Relaxed structures: Nb3VO8

Biaxial strain was applied to Nb3VO8 in the (001) plane. Positive strain is tensile. Indices refer to the conventional cell of the ordered crystal (P2/m). On the tetragonal axes of the simpler crystal in which V and Nb aren't told apart, (001) is of the type {100}. The atoms and the rest of the lattice relaxed, so that the only stress is the imposed one.

Nb3VO8 (P2/m), -1.5% biaxial strain in the (001) plane, spin-polarized, relaxed in PBE (VASP):
{"group": "P2/m", "cell": {"a": 4.758, "b": 2.94, "c": 9.844, "beta": 90.32}, "sites": [["Nb", "1h", 0.5, 0.5, 0.5], ["Nb", "2m", 0.0109, 0, 0.7625], ["O", "2m", 0.284, 0, 0.3998], ["O", "2m", 0.2948, 0, 0.9027], ["O", "2n", 0.2137, 0.5, 0.1485], ["O", "2n", 0.214, 0.5, 0.6505], ["V", "1e", 0.5, 0.5, 0]]}

Nb3VO8 (P2/m), -3% biaxial strain in the (001) plane, spin-polarized, relaxed in PBE (VASP):
{"group": "P2/m", "cell": {"a": 4.685, "b": 2.895, "c": 10.003, "beta": 90.39}, "sites": [["Nb", "1h", 0.5, 0.5, 0.5], ["Nb", "2m", 0.0106, 0, 0.7622], ["O", "2m", 0.275, 0, 0.4023], ["O", "2m", 0.2884, 0, 0.9055], ["O", "2n", 0.2227, 0.5, 0.6527], ["O", "2n", 0.2233, 0.5, 0.1504], ["V", "1e", 0.5, 0.5, 0]]}

Nb3VO8 (P2/m), -4.5% biaxial strain in the (001) plane, spin-polarized, relaxed in PBE (VASP):
{"group": "P2/m", "cell": {"a": 4.613, "b": 2.851, "c": 10.148, "beta": 90.47}, "sites": [["Nb", "1h", 0.5, 0.5, 0.5], ["Nb", "2m", 0.01, 0, 0.7618], ["O", "2m", 0.2654, 0, 0.4046], ["O", "2m", 0.2814, 0, 0.9083], ["O", "2n", 0.232, 0.5, 0.655], ["O", "2n", 0.2327, 0.5, 0.1521], ["V", "1e", 0.5, 0.5, 0]]}

Nb3VO8 (P2/m), -4.5% biaxial strain in the (001) plane, other dimensions held, spin-polarized, relaxed in PBE (VASP):
{"group": "P2/m", "cell": {"a": 4.613, "b": 2.851, "c": 9.673, "beta": 90.23}, "sites": [["Nb", "1h", 0.5, 0.5, 0.5], ["Nb", "2m", 0.0058, 0, 0.7623], ["O", "2m", 0.2549, 0, 0.4086], ["O", "2m", 0.274, 0, 0.9139], ["O", "2n", 0.2401, 0.5, 0.6602], ["O", "2n", 0.2438, 0.5, 0.1561], ["V", "1e", 0.5, 0.5, 0]]}
